Relaxed structures: AuCuIn

Biaxial strain was applied to AuCuIn in the (001) plane. Positive strain is tensile. Indices refer to the conventional cell of the ordered crystal (Cmcm). The atoms and the rest of the lattice relaxed, so that the only stress is the imposed one.

AuCuIn (Cmcm), -2% biaxial strain in the (001) plane, relaxed in PBE (GPAW):
{"group": "Cmcm", "cell": {"a": 3.196, "b": 14.078, "c": 4.616}, "sites": [["Au", "4c", 0, 0.2851, 0.25], ["Cu", "4c", 0, 0.0566, 0.75], ["In", "4c", 0, 0.401, 0.75]]}

AuCuIn (Cmcm), -1% biaxial strain in the (001) plane, relaxed in PBE (GPAW):
{"group": "Cmcm", "cell": {"a": 3.229, "b": 14.221, "c": 4.567}, "sites": [["Au", "4c", 0, 0.2856, 0.25], ["Cu", "4c", 0, 0.0564, 0.75], ["In", "4c", 0, 0.4016, 0.75]]}

AuCuIn (Cmcm), +1% biaxial strain in the (001) plane, relaxed in PBE (GPAW):
{"group": "Cmcm", "cell": {"a": 3.294, "b": 14.509, "c": 4.47}, "sites": [["Au", "4c", 0, 0.2862, 0.25], ["Cu", "4c", 0, 0.0561, 0.75], ["In", "4c", 0, 0.4027, 0.75]]}

AuCuIn (Cmcm), +2% biaxial strain in the (001) plane, relaxed in PBE (GPAW):
{"group": "Cmcm", "cell": {"a": 3.326, "b": 14.652, "c": 4.422}, "sites": [["Au", "4c", 0, 0.2864, 0.25], ["Cu", "4c", 0, 0.0558, 0.75], ["In", "4c", 0, 0.4032, 0.75]]}

AuCuIn (Cmcm), +2% biaxial strain in the (001) plane, other dimensions held, relaxed in PBE (GPAW):
{"group": "Cmcm", "cell": {"a": 3.326, "b": 14.652, "c": 4.52}, "sites": [["Au", "4c", 0, 0.2874, 0.25], ["Cu", "4c", 0, 0.0554, 0.75], ["In", "4c", 0, 0.4022, 0.75]]}
